EuMgF4 (Cmcm)

The starting structure is Materials Project mp-9539.

Method
VASP relaxed the atoms and the lattice in PBE+U, with PBE PAW potentials (F, Mg, Eu), a 520 eV cutoff, Gaussian smearing of 0.05 eV, U = 6 eV on Eu f and 6×6×4 k-points along the computed cell's own vectors. The spins are collinear and spin–orbit coupling is left out, so no moment has an orbital part. An atom's moment is the part within a sphere round it, so the atoms' moments needn't add up to the cell's. In a test, a search of spin orders like the one below ended with antiparallel spins for three in four known antiferromagnets, and with parallel ones for seven in eight ferromagnets.

Computing times, on virtual CPUs of a shared Intel Xeon server
Method | k-points | Work | Runs | Total CPU time
PBE+U (VASP) | 6×6×4 | 1 cell of 12 atoms, relaxed | 6 | 9.7 h
A total includes any relaxation, mostly from another method's geometry, and further runs for band edges, spin states, other properties or references, whose cells and meshes can differ.

A machine-learned potential finds that the relaxed structure, once disturbed, distorts and gains about 30 meV per atom or more. The PBE+U formation energy is against the pure elements, each relaxed by the same method. It includes the fitted corrections of Wang et al. (2021) that the Materials Project uses: −0.462 eV for each F. In a test on known compounds, such values lay typically 0.05 eV per atom from measured enthalpies, and over 0.18 in one case of ten. It doesn't show whether the crystal is stable against other compounds.

Structure
The crystal is orthorhombic (Cmcm). Its 12-atom cell in POSCAR format:
EuMgF4
1.0
2.0446 -7.4658 0
2.0446 7.4658 0
0 0 5.6053
F Mg Eu
8 2 2
Direct
0 0 0
0 0 0.5
0.1864 0.8136 0.496
0.8136 0.1864 0.504
0.4002 0.5998 0.75
0.5998 0.4002 0.25
0.1864 0.8136 0.004
0.8136 0.1864 0.996
0.0885 0.9115 0.25
0.9115 0.0885 0.75
0.6662 0.3338 0.75
0.3338 0.6662 0.25

Spin moments in μB, in the same order of atoms:
PBE+U: 0.00 0.00 −0.01 −0.01 0.00 0.00 −0.01 −0.01 0.00 0.00 6.74 6.74

Results
Net spin moment of the 12-atom cell: PBE+U gives 14.00 μB
Formation energy: PBE+U gives −3.948 eV/atom
Volume: PBE+U gives 14.26 Å³ per atom

In PBE+U the state given has parallel spins, and a gap at the computed k-points. Its spins started with sizes of 7 μB on Eu. The crystal was first relaxed from a start with parallel spins, and two other patterns of signs were then tried at that geometry. The first state is the one given. The nearest other had antiparallel spins that cancel, and lay within 1 meV per atom of Eu of it, above or below. So small a difference leaves the true order open. The relaxation kept the symmetry of the atoms and their starting spins. Any distortions of under 0.02 Å were then averaged out.